Relaxed structures: AgCu3

Films of AgCu3 were cut with (001), (100) or (101) faces. Each has the bulk's composition, and bare surfaces. The in-plane lattice was held at the bulk's, and all atoms relaxed.

The (001) surface of AgCu3 (P4/nmm), 13.7 Å film, relaxed in r2SCAN (VASP):
8
Lattice="2.7565 0 0 0 2.7565 0 0 0 24.4815" pbc="T T F"
Ag 1.378 0 6.544
Cu 0 1.378 8.404
Cu 1.378 0 9.95
Cu 0 1.378 11.477
Cu 1.378 0 13.004
Cu 0 1.378 14.532
Cu 1.378 0 16.077
Ag 0 1.378 17.937

The (001) surface of AgCu3 (P4/nmm), 13.7 Å film, relaxed in PBEsol (VASP):
8
Lattice="2.7293 0 0 0 2.7293 0 0 0 24.4815" pbc="T T F"
Ag 1.365 0 6.52
Cu 0 1.365 8.365
Cu 1.365 0 9.926
Cu 0 1.365 11.469
Cu 1.365 0 13.012
Cu 0 1.365 14.555
Cu 1.365 0 16.117
Ag 0 1.365 17.962

The (101) surface of AgCu3 (P4/nmm), 8.0 Å film, relaxed in r2SCAN (VASP):
24
Lattice="13.9296 0 0 0 2.7565 0 0 0 20.852" pbc="T T F"
Cu 3.427 0 6.698
Cu 12.614 1.378 7.105
Ag 7.814 0 7.263
Cu 1.559 1.378 7.507
Cu 10.74 0 7.946
Ag 5.32 1.378 7.959
Cu 13.819 0 8.651
Cu 3.066 0 9.075
Cu 9.072 1.378 9.111
Cu 11.996 1.378 9.638
Ag 6.939 0 10.024
Cu 1.274 1.378 10.122
Cu 10.247 0 10.73
Ag 4.581 1.378 10.827
Cu 13.454 0 11.214
Cu 2.449 0 11.741
Cu 8.454 1.378 11.777
Cu 11.631 1.378 12.201
Ag 6.201 0 12.893
Cu 0.78 1.378 12.906
Cu 9.962 0 13.345
Ag 3.706 1.378 13.589
Cu 12.836 0 13.747
Cu 8.093 1.378 14.154

The (101) surface of AgCu3 (P4/nmm), 8.0 Å film, relaxed in PBEsol (VASP):
24
Lattice="13.9212 0 0 0 2.7293 0 0 0 20.852" pbc="T T F"
Cu 3.455 0 6.725
Cu 12.55 1.365 7.132
Ag 7.786 0 7.31
Cu 1.58 1.365 7.532
Cu 10.673 0 7.965
Ag 5.322 1.365 7.996
Cu 13.803 0 8.646
Cu 3.101 0 9.091
Cu 9.026 1.365 9.153
Cu 11.976 1.365 9.645
Ag 6.912 0 10.023
Cu 1.28 1.365 10.103
Cu 10.233 0 10.749
Ag 4.601 1.365 10.829
Cu 13.459 0 11.207
Cu 2.487 0 11.698
Cu 8.412 1.365 11.76
Cu 11.632 1.365 12.206
Ag 6.191 0 12.856
Cu 0.841 1.365 12.887
Cu 9.933 0 13.32
Ag 3.727 1.365 13.542
Cu 12.885 0 13.72
Cu 8.059 1.365 14.127
